Relaxed structures from a DFT study of Cu on Ge's site in Ge (Fd-3m)

They can include metastable forms and reference structures, such as a clean host or a free molecule. Learned potentials proposed many of the starting structures, and made any amorphous part.

A periodic cell (CuGe53, charge -3), relaxed in HSE06:
54
Lattice="8.5147 -8.5147 0 8.5147 0 8.5147 0 -8.5147 8.5147" pbc="T T T"
Ge 7.872 -6.438 2.007
Ge 2.071 -0.648 2.005
Ge 4.967 -3.548 2.133
Ge 9.3 -10.617 3.52
Ge 6.417 -7.726 3.518
Ge 3.548 -4.967 3.582
Ge 7.817 -9.211 4.902
Ge 10.636 -6.393 4.906
Ge 4.953 -6.418 4.982
Ge 2.098 -3.56 4.982
Ge 7.829 -3.537 4.981
Ge 4.977 -0.681 4.981
Ge 9.266 -13.514 6.429
Ge 12.078 -10.66 6.393
Ge 6.402 -10.625 6.356
Ge 3.512 -7.762 6.43
Ge 9.225 -7.803 6.371
Ge 6.365 -4.952 6.393
Ge 7.793 -12.074 7.782
Ge 4.951 -9.237 7.782
Ge 10.647 -9.224 7.796
Ge 7.801 -6.383 7.796
Ge 13.502 -6.371 7.783
Ge 10.659 -3.535 7.782
Ge 1.98 -6.53 7.917
Ge 4.963 -3.55 7.855
Ge 7.947 -0.573 7.901
Ge 12.009 -13.532 9.158
Ge 9.221 -10.655 9.225
Ge 14.953 -10.592 9.152
Ge 6.37 -7.81 9.225
Ge 12.08 -7.798 9.224
Ge 9.23 -4.953 9.224
Cu 9.217 -16.326 9.305
Ge 6.388 -13.477 9.268
Ge 3.549 -10.645 9.267
Ge 10.641 -12.098 10.632
Ge 7.804 -9.224 10.643
Ge 13.528 -9.214 10.627
Ge 4.927 -6.39 10.631
Ge 10.646 -6.384 10.643
Ge 7.813 -3.506 10.628
Ge 12.037 -16.39 12.037
Ge 9.155 -13.5 12.041
Ge 14.908 -13.484 12.028
Ge 12.064 -10.633 12.028
Ge 6.385 -10.642 12.094
Ge 9.225 -7.804 12.088
Ge 13.486 -12.059 13.447
Ge 10.659 -9.237 13.494
Ge 7.793 -6.371 13.494
Ge 14.933 -16.361 14.94
Ge 12.055 -13.493 14.872
Ge 9.186 -10.616 14.938

A periodic cell (CuGe53, charge -1), relaxed in DD-RSH-CAM:
54
Lattice="8.5147 -8.5147 0 8.5147 0 8.5147 0 -8.5147 8.5147" pbc="T T T"
Ge 4.965 -3.549 2.123
Ge 7.89 -6.473 2.154
Ge 2.053 -0.611 2.153
Ge 9.24 -10.634 3.538
Ge 6.385 -7.79 3.544
Ge 3.543 -4.97 3.539
Ge 7.794 -9.235 4.963
Ge 4.956 -6.389 4.971
Ge 10.662 -6.367 4.972
Ge 2.122 -3.558 4.97
Ge 7.804 -3.542 4.968
Ge 4.972 -0.712 4.969
Ge 9.281 -13.514 6.398
Ge 6.38 -10.651 6.391
Ge 12.074 -10.662 6.383
Ge 9.226 -7.803 6.375
Ge 3.518 -7.749 6.392
Ge 6.369 -4.953 6.384
Ge 7.829 -12.083 7.785
Ge 4.95 -9.202 7.782
Ge 10.649 -9.228 7.795
Ge 7.801 -6.38 7.796
Ge 13.503 -6.406 7.784
Ge 4.964 -3.55 7.841
Ge 10.621 -3.522 7.787
Ge 2.019 -6.509 7.906
Ge 7.906 -0.595 7.891
Ge 12.025 -13.522 9.135
Ge 14.937 -10.604 9.132
Ge 6.438 -13.532 9.206
Ge 9.235 -10.656 9.225
Ge 3.499 -10.588 9.207
Ge 6.373 -7.795 9.225
Ge 12.077 -7.812 9.225
Ge 9.216 -4.952 9.225
Cu 9.215 -16.327 9.255
Ge 10.667 -12.094 10.622
Ge 7.814 -9.215 10.63
Ge 13.517 -9.242 10.621
Ge 4.939 -6.361 10.623
Ge 10.635 -6.394 10.631
Ge 7.789 -3.508 10.619
Ge 14.911 -13.48 12.037
Ge 6.389 -10.642 12.049
Ge 12.062 -10.636 12.037
Ge 12.068 -16.324 12.062
Ge 9.219 -13.484 12.057
Ge 9.224 -7.805 12.081
Ge 13.486 -12.059 13.457
Ge 10.653 -9.232 13.497
Ge 7.798 -6.375 13.498
Ge 14.924 -16.374 14.897
Ge 12.078 -13.464 14.91
Ge 9.169 -10.616 14.902

A periodic cell (CuGe53, charge -2, net moment 1 μB), relaxed in DD-RSH-CAM:
54
Lattice="8.5147 -8.5147 0 8.5147 0 8.5147 0 -8.5147 8.5147" pbc="T T T"
Ge 7.887 -6.448 2.084
Ge 4.969 -3.543 2.119
Ge 2.066 -0.623 2.082
Ge 9.273 -10.622 3.525
Ge 6.404 -7.754 3.528
Ge 3.549 -4.963 3.554
Ge 7.809 -9.219 4.926
Ge 10.655 -6.374 4.936
Ge 4.96 -6.398 4.967
Ge 2.114 -3.552 4.967
Ge 7.821 -3.535 4.968
Ge 4.978 -0.691 4.967
Ge 9.283 -13.51 6.404
Ge 12.082 -10.658 6.381
Ge 6.395 -10.633 6.37
Ge 9.229 -7.799 6.369
Ge 3.519 -7.746 6.403
Ge 6.37 -4.947 6.382
Ge 7.818 -12.077 7.772
Ge 4.951 -9.212 7.771
Ge 10.653 -9.224 7.788
Ge 7.804 -6.376 7.789
Ge 13.509 -6.385 7.773
Ge 4.968 -3.545 7.842
Ge 10.642 -3.52 7.774
Ge 2.01 -6.508 7.897
Ge 7.928 -0.581 7.883
Ge 12.022 -13.522 9.137
Ge 14.95 -10.592 9.129
Ge 6.418 -13.501 9.229
Ge 9.231 -10.653 9.219
Ge 3.526 -10.609 9.229
Ge 6.374 -7.798 9.219
Ge 12.085 -7.801 9.218
Ge 9.226 -4.944 9.219
Cu 9.221 -16.318 9.266
Ge 10.66 -12.094 10.619
Ge 7.813 -9.215 10.631
Ge 13.532 -9.225 10.616
Ge 4.934 -6.37 10.62
Ge 10.644 -6.385 10.629
Ge 7.802 -3.497 10.615
Ge 12.057 -16.35 12.048
Ge 9.195 -13.486 12.048
Ge 14.914 -13.476 12.024
Ge 12.068 -10.629 12.024
Ge 6.39 -10.638 12.067
Ge 9.229 -7.799 12.082
Ge 13.49 -12.053 13.445
Ge 10.662 -9.231 13.49
Ge 7.797 -6.366 13.49
Ge 14.933 -16.365 14.911
Ge 12.071 -13.472 14.888
Ge 9.178 -10.609 14.913

A periodic cell (CuGe53, charge -3), relaxed in DD-RSH-CAM:
54
Lattice="8.5147 -8.5147 0 8.5147 0 8.5147 0 -8.5147 8.5147" pbc="T T T"
Ge 7.864 -6.428 2.006
Ge 2.08 -0.656 2.004
Ge 4.967 -3.548 2.138
Ge 9.303 -10.617 3.52
Ge 6.417 -7.722 3.517
Ge 3.546 -4.969 3.584
Ge 7.819 -9.209 4.898
Ge 10.634 -6.395 4.904
Ge 4.952 -6.421 4.984
Ge 2.096 -3.561 4.985
Ge 7.83 -3.536 4.984
Ge 4.977 -0.679 4.983
Ge 9.268 -13.516 6.433
Ge 12.079 -10.661 6.393
Ge 6.404 -10.623 6.352
Ge 3.51 -7.76 6.434
Ge 9.225 -7.803 6.373
Ge 6.364 -4.951 6.393
Ge 7.793 -12.072 7.779
Ge 4.951 -9.237 7.779
Ge 10.648 -9.225 7.796
Ge 7.8 -6.383 7.797
Ge 13.501 -6.371 7.781
Ge 10.659 -3.536 7.779
Ge 1.976 -6.534 7.918
Ge 4.963 -3.55 7.858
Ge 7.951 -0.571 7.9
Ge 14.956 -10.59 9.146
Ge 12.006 -13.536 9.152
Ge 9.221 -10.656 9.226
Ge 6.369 -7.809 9.225
Ge 12.081 -7.798 9.224
Ge 9.229 -4.951 9.224
Cu 9.216 -16.327 9.316
Ge 6.383 -13.472 9.265
Ge 3.554 -10.651 9.264
Ge 10.642 -12.101 10.631
Ge 7.805 -9.223 10.643
Ge 13.532 -9.215 10.626
Ge 4.923 -6.389 10.63
Ge 10.644 -6.385 10.642
Ge 7.812 -3.501 10.627
Ge 12.037 -16.393 12.037
Ge 9.153 -13.499 12.041
Ge 14.909 -13.484 12.025
Ge 12.064 -10.633 12.025
Ge 6.386 -10.64 12.096
Ge 9.225 -7.804 12.091
Ge 13.486 -12.059 13.445
Ge 10.661 -9.238 13.495
Ge 7.792 -6.37 13.496
Ge 14.935 -16.363 14.942
Ge 12.054 -13.495 14.868
Ge 9.185 -10.615 14.94
